Relaxed structures: Pt4Cu2InGa

In Pt4Cu2InGa, every Pt atom was replaced by Ni or Pd. Each began in the structure of Pt4Cu2InGa, and the atoms and the lattice relaxed within its symmetry.

Pt4Cu2InGa (I4/mmm), relaxed in rev-vdW-DF2 (VASP):
{"group": "I4/mmm", "cell": {"a": 5.678, "c": 7.398}, "sites": [["Cu", "4c", 0, 0.5, 0], ["Ga", "2b", 0, 0, 0.5], ["In", "2a", 0, 0, 0], ["Pt", "8f", 0.25, 0.25, 0.25]]}

Pt4Cu2InGa (I4/mmm), relaxed in LAK (VASP):
{"group": "I4/mmm", "cell": {"a": 5.758, "c": 7.426}, "sites": [["Cu", "4c", 0, 0.5, 0], ["Ga", "2b", 0, 0, 0.5], ["In", "2a", 0, 0, 0], ["Pt", "8f", 0.25, 0.25, 0.25]]}

Ni4Cu2InGa (I4/mmm), relaxed in PBEsol (GPAW):
{"group": "I4/mmm", "cell": {"a": 5.279, "c": 6.932}, "sites": [["Cu", "4c", 0, 0.5, 0], ["Ga", "2b", 0, 0, 0.5], ["In", "2a", 0, 0, 0], ["Ni", "8f", 0.25, 0.25, 0.25]]}

Ni4Cu2InGa (I4/mmm), relaxed in rev-vdW-DF2 (VASP):
{"group": "I4/mmm", "cell": {"a": 5.327, "c": 6.977}, "sites": [["Cu", "4c", 0, 0.5, 0], ["Ga", "2b", 0, 0, 0.5], ["In", "2a", 0, 0, 0], ["Ni", "8f", 0.25, 0.25, 0.25]]}

Pd4Cu2InGa (I4/mmm), relaxed in PBEsol (GPAW):
{"group": "I4/mmm", "cell": {"a": 5.648, "c": 7.18}, "sites": [["Cu", "4c", 0, 0.5, 0], ["Ga", "2b", 0, 0, 0.5], ["In", "2a", 0, 0, 0], ["Pd", "8f", 0.25, 0.25, 0.25]]}

Pd4Cu2InGa (I4/mmm), relaxed in rev-vdW-DF2 (VASP):
{"group": "I4/mmm", "cell": {"a": 5.694, "c": 7.246}, "sites": [["Cu", "4c", 0, 0.5, 0], ["Ga", "2b", 0, 0, 0.5], ["In", "2a", 0, 0, 0], ["Pd", "8f", 0.25, 0.25, 0.25]]}

Pd4Cu2InGa (I4/mmm), relaxed in LAK (VASP):
{"group": "I4/mmm", "cell": {"a": 5.839, "c": 7.337}, "sites": [["Cu", "4c", 0, 0.5, 0], ["Ga", "2b", 0, 0, 0.5], ["In", "2a", 0, 0, 0], ["Pd", "8f", 0.25, 0.25, 0.25]]}

Ni4Cu2InGa (I4/mmm), held on the lattice of Pt4Cu2InGa, spin-polarized, relaxed in r2SCAN (VASP):
{"group": "I4/mmm", "cell": {"a": 5.666, "c": 7.363}, "sites": [["Cu", "4c", 0, 0.5, 0], ["Ga", "2b", 0, 0, 0.5], ["In", "2a", 0, 0, 0], ["Ni", "8f", 0.25, 0.25, 0.25]]}

Ni4Cu2InGa (I4/mmm), held on the lattice of Pt4Cu2InGa, spin-polarized, relaxed in PBEsol (GPAW):
{"group": "I4/mmm", "cell": {"a": 5.629, "c": 7.349}, "sites": [["Cu", "4c", 0, 0.5, 0], ["Ga", "2b", 0, 0, 0.5], ["In", "2a", 0, 0, 0], ["Ni", "8f", 0.25, 0.25, 0.25]]}

Ni4Cu2InGa (I4/mmm), held on the lattice of Pt4Cu2InGa, spin-polarized, relaxed in rev-vdW-DF2 (VASP):
{"group": "I4/mmm", "cell": {"a": 5.678, "c": 7.398}, "sites": [["Cu", "4c", 0, 0.5, 0], ["Ga", "2b", 0, 0, 0.5], ["In", "2a", 0, 0, 0], ["Ni", "8f", 0.25, 0.25, 0.25]]}
